Relaxed structures: Ti6PtSn

In Ti6PtSn, one Pt atom in 4 was replaced by Zn or Au. All runs used one cell of 32 atoms, in which the atoms and the lattice relaxed.

Ti6PtSn (Pm-3), relaxed in HISS (our DFT code):
{"group": "Pm-3", "cell": {"a": 5.1}, "sites": [["Pt", "1a", 0, 0, 0], ["Sn", "1b", 0.5, 0.5, 0.5], ["Ti", "6g", 0, 0.2402, 0.5]]}

Ti6PtSn (Pm-3), relaxed in HSE06 (our DFT code):
{"group": "Pm-3", "cell": {"a": 5.113}, "sites": [["Pt", "1a", 0, 0, 0], ["Sn", "1b", 0.5, 0.5, 0.5], ["Ti", "6g", 0, 0.2396, 0.5]]}

Zn substituting for Pt in Ti6PtSn (Pm-3), 1 in 4, relaxed in r2SCAN (our DFT code):
{"group": "Im-3", "cell": {"a": 10.247}, "sites": [["Pt", "6b", 0, 0, 0.5], ["Sn", "8c", 0.25, 0.25, 0.25], ["Ti", "24g", 0, 0.2506, 0.3785], ["Ti", "24g", 0, 0.2545, 0.1196], ["Zn", "2a", 0, 0, 0]]}

Zn substituting for Pt in Ti6PtSn (Pm-3), 1 in 4, relaxed in PBEsol (VASP):
{"group": "Im-3", "cell": {"a": 10.143}, "sites": [["Pt", "6b", 0, 0, 0.5], ["Sn", "8c", 0.25, 0.25, 0.25], ["Ti", "24g", 0, 0.2507, 0.3783], ["Ti", "24g", 0, 0.2543, 0.1197], ["Zn", "2a", 0, 0, 0]]}

Zn substituting for Pt in Ti6PtSn (Pm-3), 1 in 4, relaxed in r2SCAN+SOC (our DFT code):
{"group": "Im-3", "cell": {"a": 10.244}, "sites": [["Pt", "6b", 0, 0, 0.5], ["Sn", "8c", 0.25, 0.25, 0.25], ["Ti", "24g", 0, 0.2506, 0.3786], ["Ti", "24g", 0, 0.2546, 0.1196], ["Zn", "2a", 0, 0, 0]]}

Zn substituting for Pt in Ti6PtSn (Pm-3), 1 in 4, relaxed in HSE06 (our DFT code):
{"group": "Im-3", "cell": {"a": 10.238}, "sites": [["Pt", "6b", 0, 0, 0.5], ["Sn", "8c", 0.25, 0.25, 0.25], ["Ti", "24g", 0, 0.2504, 0.3789], ["Ti", "24g", 0, 0.2547, 0.1203], ["Zn", "2a", 0, 0, 0]]}

Au substituting for Pt in Ti6PtSn (Pm-3), 1 in 4, relaxed in r2SCAN (our DFT code):
{"group": "Im-3", "cell": {"a": 10.254}, "sites": [["Au", "2a", 0, 0, 0], ["Pt", "6b", 0, 0, 0.5], ["Sn", "8c", 0.25, 0.25, 0.25], ["Ti", "24g", 0, 0.2503, 0.3792], ["Ti", "24g", 0, 0.2539, 0.1198]]}

Au substituting for Pt in Ti6PtSn (Pm-3), 1 in 4, relaxed in PBEsol (VASP):
{"group": "Im-3", "cell": {"a": 10.15}, "sites": [["Au", "2a", 0, 0, 0], ["Pt", "6b", 0, 0, 0.5], ["Sn", "8c", 0.25, 0.25, 0.25], ["Ti", "24g", 0, 0.2503, 0.379], ["Ti", "24g", 0, 0.2537, 0.1201]]}

Au substituting for Pt in Ti6PtSn (Pm-3), 1 in 4, relaxed in r2SCAN+SOC (our DFT code):
{"group": "Im-3", "cell": {"a": 10.248}, "sites": [["Au", "2a", 0, 0, 0], ["Pt", "6b", 0, 0, 0.5], ["Sn", "8c", 0.25, 0.25, 0.25], ["Ti", "24g", 0, 0.2503, 0.3792], ["Ti", "24g", 0, 0.2538, 0.1198]]}

Au substituting for Pt in Ti6PtSn (Pm-3), 1 in 4, relaxed in HISS (our DFT code):
{"group": "Im-3", "cell": {"a": 10.22}, "sites": [["Au", "2a", 0, 0, 0], ["Pt", "6b", 0, 0, 0.5], ["Sn", "8c", 0.25, 0.25, 0.25], ["Ti", "24g", 0, 0.2503, 0.3793], ["Ti", "24g", 0, 0.2534, 0.1205]]}

Au substituting for Pt in Ti6PtSn (Pm-3), 1 in 4, relaxed in HSE06 (our DFT code):
{"group": "Im-3", "cell": {"a": 10.243}, "sites": [["Au", "2a", 0, 0, 0], ["Pt", "6b", 0, 0, 0.5], ["Sn", "8c", 0.25, 0.25, 0.25], ["Ti", "24g", 0, 0.2502, 0.3795], ["Ti", "24g", 0, 0.2536, 0.1202]]}
